Relaxed structures: Nb2AsP

Films of Nb2AsP with (010) faces were cut to different thicknesses. Each has the bulk's composition, and bare surfaces. Indices refer to the conventional cell of the ordered crystal (Pc). On the tetragonal axes of the simpler crystal in which As and P aren't told apart, (010) is of the type {110}. The in-plane lattice was held at the bulk's, and all atoms relaxed.

Nb2AsP (Pc), relaxed in PBEsol (GPAW):
{"group": "Pc", "cell": {"a": 4.781, "b": 4.782, "c": 6.195, "beta": 112.69}, "sites": [["As", "2a", 0.914, 0.3773, 0.3333], ["Nb", "2a", 0.0059, 0.1203, 0.9999], ["Nb", "2a", 0.4942, 0.3691, 0.499], ["P", "2a", 0.4206, 0.1271, 0.8373]]}

The (010) surface of Nb2AsP (Pc), 4.8 Å film, relaxed in PBEsol (GPAW):
8
Lattice="6.1952 -0.0035 0 -1.8427 4.412 0 0 0 16.6097" pbc="T T F"
As 0.881 0.21 6.284
Nb -0.801 2.102 7.069
P 3 2.752 7.304
Nb 3.016 0.073 7.788
Nb 6.114 0.071 8.822
P -0.098 2.754 9.305
Nb 2.297 2.1 9.541
As 3.978 0.208 10.326

The (010) surface of Nb2AsP (Pc), 9.6 Å film, relaxed in PBEsol (GPAW):
16
Lattice="6.1952 -0.0035 0 -1.8427 4.412 0 0 0 21.3918" pbc="T T F"
As 0.935 0.361 6.343
Nb -0.889 2.18 6.777
P 2.997 2.531 7.635
Nb 1.23 4.383 7.796
Nb 4.351 4.402 8.822
P -0.085 2.608 8.979
Nb 2.176 2.242 10.031
As 3.986 0.386 10.131
As 0.889 0.388 11.261
Nb -0.922 2.244 11.36
P 3.013 2.606 12.413
Nb 1.253 4.403 12.57
Nb 4.328 4.382 13.596
P -0.101 2.533 13.757
Nb 2.209 2.178 14.615
As 4.033 0.359 15.048

The (010) surface of Nb2AsP (Pc), 14.3 Å film, relaxed in PBEsol (GPAW):
24
Lattice="6.1952 -0.0035 0 -1.8427 4.412 0 0 0 26.1739" pbc="T T F"
As 0.934 0.359 6.344
Nb -0.89 2.178 6.775
P 3.003 2.523 7.655
Nb 1.239 4.372 7.784
Nb -1.834 4.401 8.823
P -0.067 2.603 8.972
As 3.987 0.384 10.116
Nb 2.183 2.236 10.056
As 0.867 0.385 11.271
Nb 5.258 2.239 11.339
P 3.021 2.565 12.473
Nb 1.251 4.396 12.519
P -0.076 2.567 13.701
Nb 4.349 4.394 13.655
Nb 2.16 2.241 14.834
As 3.964 0.383 14.903
As 0.89 0.386 16.058
Nb -0.915 2.238 16.118
P 3.031 2.602 17.201
Nb 1.264 4.399 17.351
Nb 4.337 4.37 18.39
P -0.094 2.525 18.519
Nb 2.208 2.177 19.399
As 4.032 0.357 19.83
